Relaxed structures: YSc6InN8

One point defect at a time was put into YSc6InN8: Sc vacancy (site 2 of 3); In-on-Sc antisite (site 2 of 3); Sc vacancy (site 3 of 3). The perfect cell has 32 atoms. Its lattice was held, and the atoms relaxed.

YSc6InN8 (P4/mmm), relaxed in r2SCAN (VASP):
{"group": "P4/mmm", "cell": {"a": 4.591, "c": 9.156}, "sites": [["In", "1d", 0.5, 0.5, 0.5], ["N", "2e", 0, 0.5, 0.5], ["N", "2f", 0, 0.5, 0], ["N", "2g", 0, 0, 0.2599], ["N", "2h", 0.5, 0.5, 0.2439], ["Sc", "1b", 0, 0, 0.5], ["Sc", "1c", 0.5, 0.5, 0], ["Sc", "4i", 0, 0.5, 0.2537], ["Y", "1a", 0, 0, 0]]}

YSc6InN8 (P4/mmm), relaxed in PBEsol (VASP):
{"group": "P4/mmm", "cell": {"a": 4.556, "c": 9.09}, "sites": [["In", "1d", 0.5, 0.5, 0.5], ["N", "2e", 0, 0.5, 0.5], ["N", "2f", 0, 0.5, 0], ["N", "2g", 0, 0, 0.2598], ["N", "2h", 0.5, 0.5, 0.2429], ["Sc", "1b", 0, 0, 0.5], ["Sc", "1c", 0.5, 0.5, 0], ["Sc", "4i", 0, 0.5, 0.2535], ["Y", "1a", 0, 0, 0]]}

A neutral Sc vacancy (site 2 of 3) in YSc6InN8 (P4/mmm), 32-atom cell, spin-polarized, relaxed in r2SCAN (VASP):
{"group": "I4/mmm", "cell": {"a": 6.493, "c": 18.312}, "sites": [["In", "4c", 0, 0.5, 0], ["N", "4e", 0, 0, 0.1265], ["N", "4e", 0, 0, 0.3794], ["N", "8f", 0.25, 0.25, 0.25], ["N", "8g", 0, 0.5, 0.127], ["N", "8h", 0.2358, 0.2358, 0.5], ["Sc", "2b", 0, 0, 0.5], ["Sc", "4d", 0, 0.5, 0.25], ["Sc", "16m", 0.2445, 0.2445, 0.12], ["Y", "4e", 0, 0, 0.2531]]}

A neutral Sc vacancy (site 2 of 3) in YSc6InN8 (P4/mmm), 32-atom cell, spin-polarized, relaxed in PBEsol (VASP) (doubtful):
{"group": "I4/mmm", "cell": {"a": 6.444, "c": 18.18}, "sites": [["In", "4c", 0, 0.5, 0], ["N", "4e", 0, 0, 0.1264], ["N", "4e", 0, 0, 0.3793], ["N", "8f", 0.25, 0.25, 0.25], ["N", "8g", 0, 0.5, 0.1277], ["N", "8h", 0.2357, 0.2357, 0.5], ["Sc", "2b", 0, 0, 0.5], ["Sc", "4d", 0, 0.5, 0.25], ["Sc", "16m", 0.2445, 0.2445, 0.12], ["Y", "4e", 0, 0, 0.2531]]}

A neutral In-on-Sc antisite (site 2 of 3) in YSc6InN8 (P4/mmm), 32-atom cell, relaxed in r2SCAN (VASP):
{"group": "I4/mmm", "cell": {"a": 6.493, "c": 18.312}, "sites": [["In", "2a", 0, 0, 0], ["In", "4c", 0, 0.5, 0], ["N", "4e", 0, 0, 0.1231], ["N", "4e", 0, 0, 0.3792], ["N", "8f", 0.25, 0.25, 0.25], ["N", "8g", 0, 0.5, 0.1279], ["N", "8h", 0.2455, 0.2455, 0.5], ["Sc", "2b", 0, 0, 0.5], ["Sc", "4d", 0, 0.5, 0.25], ["Sc", "16m", 0.2497, 0.2497, 0.3765], ["Y", "4e", 0, 0, 0.2499]]}

A neutral In-on-Sc antisite (site 2 of 3) in YSc6InN8 (P4/mmm), 32-atom cell, relaxed in PBEsol (VASP):
{"group": "I4/mmm", "cell": {"a": 6.444, "c": 18.18}, "sites": [["In", "2a", 0, 0, 0], ["In", "4c", 0, 0.5, 0], ["N", "4e", 0, 0, 0.1237], ["N", "4e", 0, 0, 0.3791], ["N", "8f", 0.25, 0.25, 0.25], ["N", "8g", 0, 0.5, 0.1285], ["N", "8h", 0.2449, 0.2449, 0.5], ["Sc", "2b", 0, 0, 0.5], ["Sc", "4d", 0, 0.5, 0.25], ["Sc", "16m", 0.2497, 0.2497, 0.3763], ["Y", "4e", 0, 0, 0.25]]}

A neutral Sc vacancy (site 3 of 3) in YSc6InN8 (P4/mmm), 32-atom cell, spin-polarized, relaxed in r2SCAN (VASP):
{"group": "I4/mmm", "cell": {"a": 6.493, "c": 18.312}, "sites": [["In", "4e", 0, 0, 0.253], ["N", "4e", 0, 0, 0.1301], ["N", "4e", 0, 0, 0.3753], ["N", "8f", 0.25, 0.25, 0.25], ["N", "8g", 0, 0.5, 0.1291], ["N", "8h", 0.2339, 0.2339, 0.5], ["Sc", "2b", 0, 0, 0.5], ["Sc", "4d", 0, 0.5, 0.25], ["Sc", "16m", 0.2476, 0.2476, 0.1249], ["Y", "4c", 0, 0.5, 0]]}

A neutral Sc vacancy (site 3 of 3) in YSc6InN8 (P4/mmm), 32-atom cell, spin-polarized, relaxed in PBEsol (VASP) (doubtful):
{"group": "I4/mmm", "cell": {"a": 6.444, "c": 18.18}, "sites": [["In", "4e", 0, 0, 0.2521], ["N", "4e", 0, 0, 0.1296], ["N", "4e", 0, 0, 0.3756], ["N", "8f", 0.25, 0.25, 0.25], ["N", "8g", 0, 0.5, 0.1291], ["N", "8h", 0.2333, 0.2333, 0.5], ["Sc", "2b", 0, 0, 0.5], ["Sc", "4d", 0, 0.5, 0.25], ["Sc", "16m", 0.2462, 0.2462, 0.1251], ["Y", "4c", 0, 0.5, 0]]}
